Tetragonal SnPb3Se2Te2 from first principles

This crystal was modelled from Pb2SeTe (P4/mmm; itself made from PbSe by substitution) by replacing 25% of the Pb by Sn in an ordered pattern.

Method
We optimised the atoms and lattice with plane-wave LDA in GPAW, keeping the symmetry. For comparison we relaxed it with the machine-learned potential SevenNet-l3i5.

Computing times, on virtual CPUs of a shared server
Method | k-points | One run
LDA (GPAW) | 4×4×4 | 2 min on 2 CPUs
MS2 (VASP) | 4×4×4 | not given
SevenNet-l3i5 | n/a | under 1 s on 1 CPU
One run is the wall time to compute the 8-atom cell from scratch, at fixed geometry with those k-points, plus any analysis of its bands, orbitals and charges, which differs between methods.

A machine-learned potential finds that this structure, once disturbed, distorts and gains at least 9 meV per atom.

Structure
The crystal is tetragonal (I4/mmm). Its primitive cell in POSCAR format:
SnPb3Se2Te2
1.0
4.3623 -4.3623 0
4.3623 4.3623 0
-4.3623 0 6.1716
Se Te Sn Pb
2 2 1 3
Direct
0.2455 0.2455 0.491
0.7545 0.7545 0.509
0 0.5 0
0.5 0 0
0 0 0
0.5 0.5 0
0.25 0.75 0.5
0.75 0.25 0.5

Sn has 2 Se at 3.03 and 4 Te at 3.08 Å.

Properties
Property | Method and value
Formation energy (eV/atom) | LDA gives −0.386, SevenNet-l3i5 gives −0.436
Volume per atom (Å³) | LDA gives 29.36, SevenNet-l3i5 gives 32.21
Bulk modulus (GPa) | LDA gives 54

It has no band gap in LDA.

Stability
The polar vibrations of monochalcogenides of Ge, Sn or Pb are sensitive to the pseudopotential, the basis and, with a narrow gap or none, the k-mesh. Under one functional, two programs can differ on them by tens of cm⁻¹, and even on whether the cell is stable, so a difference between methods needn't come from the functional. At 0 K, LDA finds it unstable, with imaginary vibration at the zone centre (down to 46i cm⁻¹).